Computed properties of TiNiCuGa (P4mm)

TiNiCuGa was built from TiNiCuZn (P4mm; itself made from NiZn by substitution) by replacing Zn by Ga.

How was it computed?
PBE: plane-wave DFT (GPAW), gave the structure
MACE-MPA-0: machine-learned potential, relaxed for itself

Computing times, on virtual CPUs of a shared server
Method | k-points | Work | Runs | Total CPU time
PBE (GPAW) | 12×12×6 | 5 cells of 4 atoms, relaxed | 35 | 2.5 h
MACE-MPA-0 | n/a | 5 cells of 4 atoms, relaxed, some with phonons and elastic constants | 131 | 1.3 min
This crystal was computed as one of a series. A total includes any relaxation, mostly from another method's geometry, and further runs for band edges, spin states, other properties or references, whose cells and meshes can differ.

The properties listed below are for a state with no moment on Ni. The Fermi velocity is from interpolated bands, which at times puts it 10 to 20% too low. The density of states is a broadened average over interpolated bands, and can be 20% or more from the value at the Fermi level itself.

Where are the atoms?
data_TiNiCuGa
_symmetry_space_group_name_H-M 'P4mm'
_symmetry_Int_Tables_number 99
_cell_length_a 3.11
_cell_length_b 3.11
_cell_length_c 5.694
_cell_angle_alpha 90
_cell_angle_beta 90
_cell_angle_gamma 90
loop_
_atom_site_label
_atom_site_fract_x
_atom_site_fract_y
_atom_site_fract_z
Ti1 0.5 0.5 0.2351
Ni1 0 0 0.0176
Cu1 0 0 0.498
Ga1 0.5 0.5 0.7493

What is known of its stability?
At 0 K, MACE-MPA-0 finds it unstable, with imaginary vibration in a supercell of 16 atoms (down to 37i cm⁻¹).

What does the calculation predict?
Property | PBE | MACE-MPA-0
Formation energy (eV/atom) | −0.272 | −0.274
Volume per atom (Å³) | 13.77 | 13.49
Bulk modulus (GPa) | n/a | 123
Density of states at E_F (states/eV per atom) | 0.53 | n/a
Mean Fermi velocity (10⁵ m/s) | 3.6 | n/a

It has no band gap in PBE, and the states at the Fermi level are mainly Ti d and Ni d.